Relaxed structures: YIrPtSi2

One point defect at a time was put into YIrPtSi2: Si vacancy (4-fold site); Si vacancy (5-fold site); Pt-on-Ir antisite. The perfect cell has 40 atoms. Its lattice was held, and the atoms relaxed.

A neutral Si vacancy (4-fold site) in YIrPtSi2 (P4/nmm), 40-atom cell, relaxed in r2SCAN:
{"group": "I-4m2", "cell": {"a": 8.215, "c": 19.879}, "sites": [["Ir", "2c", 0, 0.5, 0.25], ["Ir", "2d", 0, 0.5, 0.75], ["Ir", "4e", 0, 0, 0.2503], ["Ir", "8h", 0.25, 0.25, 0.75], ["Pt", "8i", 0, 0.2478, 0.4355], ["Pt", "8i", 0, 0.2528, 0.9344], ["Si", "2b", 0, 0, 0.5], ["Si", "4f", 0, 0.5, 0.0027], ["Si", "8g", 0.2451, 0.2451, 0], ["Si", "8i", 0, 0.2485, 0.814], ["Si", "8i", 0, 0.2508, 0.3142], ["Y", "8i", 0, 0.2467, 0.1235], ["Y", "8i", 0, 0.2496, 0.6242]]}

A neutral Si vacancy (4-fold site) in YIrPtSi2 (P4/nmm), 40-atom cell, relaxed in PBEsol:
{"group": "I-4m2", "cell": {"a": 8.179, "c": 19.777}, "sites": [["Ir", "2c", 0, 0.5, 0.25], ["Ir", "2d", 0, 0.5, 0.75], ["Ir", "4e", 0, 0, 0.2504], ["Ir", "8h", 0.2499, 0.2501, 0.75], ["Pt", "8i", 0, 0.2481, 0.4356], ["Pt", "8i", 0, 0.2502, 0.9349], ["Si", "2b", 0, 0, 0.5], ["Si", "4f", 0, 0.5, 0.002], ["Si", "8g", 0.2455, 0.2455, 0], ["Si", "8i", 0, 0.2486, 0.8146], ["Si", "8i", 0, 0.2507, 0.3147], ["Y", "8i", 0, 0.2476, 0.1239], ["Y", "8i", 0, 0.2502, 0.6241]]}

A neutral Si vacancy (5-fold site) in YIrPtSi2 (P4/nmm), 40-atom cell, relaxed in r2SCAN:
{"group": "I4mm", "cell": {"a": 8.215, "c": 19.879}, "sites": [["Ir", "8d", 0, 0.2448, 0.5018], ["Ir", "8d", 0, 0.2464, 0.9994], ["Pt", "2a", 0, 0, 0.3039], ["Pt", "2a", 0, 0, 0.8125], ["Pt", "4b", 0, 0.5, 0.3202], ["Pt", "8c", 0.249, 0.249, 0.6846], ["Si", "2a", 0, 0, 0.9334], ["Si", "4b", 0, 0.5, 0.4413], ["Si", "8c", 0.2488, 0.2488, 0.0626], ["Si", "8d", 0, 0.255, 0.7509], ["Si", "8d", 0, 0.2606, 0.2496], ["Y", "2a", 0, 0, 0.1259], ["Y", "2a", 0, 0, 0.6236], ["Y", "4b", 0, 0.5, 0.1189], ["Y", "8c", 0.2443, 0.2443, 0.3771]]}

A neutral Si vacancy (5-fold site) in YIrPtSi2 (P4/nmm), 40-atom cell, relaxed in PBEsol:
{"group": "I4mm", "cell": {"a": 8.179, "c": 19.777}, "sites": [["Ir", "8d", 0, 0.243, 0.501], ["Ir", "8d", 0, 0.2465, 0.9993], ["Pt", "2a", 0, 0, 0.3099], ["Pt", "2a", 0, 0, 0.8122], ["Pt", "4b", 0, 0.5, 0.3192], ["Pt", "8c", 0.25, 0.25, 0.6847], ["Si", "2a", 0, 0, 0.9328], ["Si", "4b", 0, 0.5, 0.4407], ["Si", "8c", 0.2492, 0.2492, 0.0631], ["Si", "8d", 0, 0.2545, 0.7503], ["Si", "8d", 0, 0.2558, 0.2503], ["Y", "2a", 0, 0, 0.1254], ["Y", "2a", 0, 0, 0.6241], ["Y", "4b", 0, 0.5, 0.1188], ["Y", "8c", 0.2459, 0.2459, 0.3769]]}

A neutral Pt-on-Ir antisite in YIrPtSi2 (P4/nmm), 40-atom cell, relaxed in r2SCAN:
{"group": "I-4m2", "cell": {"a": 8.215, "c": 19.879}, "sites": [["Ir", "2b", 0, 0, 0.5], ["Ir", "4f", 0, 0.5, 0.5003], ["Ir", "8g", 0.2492, 0.2492, 0], ["Pt", "2a", 0, 0, 0], ["Pt", "8i", 0, 0.2498, 0.1859], ["Pt", "8i", 0, 0.2502, 0.6856], ["Si", "2c", 0, 0.5, 0.25], ["Si", "2d", 0, 0.5, 0.75], ["Si", "4e", 0, 0, 0.2501], ["Si", "8h", 0.2498, 0.2502, 0.75], ["Si", "8i", 0, 0.2505, 0.5643], ["Si", "8i", 0, 0.2555, 0.0654], ["Y", "8i", 0, 0.2493, 0.3738], ["Y", "8i", 0, 0.2513, 0.8737]]}

A neutral Pt-on-Ir antisite in YIrPtSi2 (P4/nmm), 40-atom cell, relaxed in PBEsol:
{"group": "I-4m2", "cell": {"a": 8.179, "c": 19.777}, "sites": [["Ir", "2b", 0, 0, 0.5], ["Ir", "4f", 0, 0.5, 0.5003], ["Ir", "8g", 0.2492, 0.2492, 0], ["Pt", "2a", 0, 0, 0], ["Pt", "8i", 0, 0.2498, 0.1859], ["Pt", "8i", 0, 0.2502, 0.6855], ["Si", "2c", 0, 0.5, 0.25], ["Si", "2d", 0, 0.5, 0.75], ["Si", "4e", 0, 0, 0.2501], ["Si", "8h", 0.2498, 0.2502, 0.75], ["Si", "8i", 0, 0.2504, 0.5648], ["Si", "8i", 0, 0.2552, 0.0658], ["Y", "8i", 0, 0.2494, 0.3739], ["Y", "8i", 0, 0.2512, 0.8738]]}
